Relaxed structures: Sr2CuWO6

In Sr2CuWO6, every Cu atom was replaced by Co or Ni. Each began in the structure of Sr2CuWO6, and the atoms and the lattice relaxed within its symmetry.

Sr2NiWO6 (I4/m), spin-polarized, relaxed in r2SCAN (VASP):
{"group": "I4/m", "cell": {"a": 5.556, "c": 7.956}, "sites": [["Ni", "2a", 0, 0, 0], ["O", "4e", 0, 0, 0.2579], ["O", "8h", 0.2078, 0.7233, 0.5], ["Sr", "4d", 0, 0.5, 0.25], ["W", "2b", 0, 0, 0.5]]}
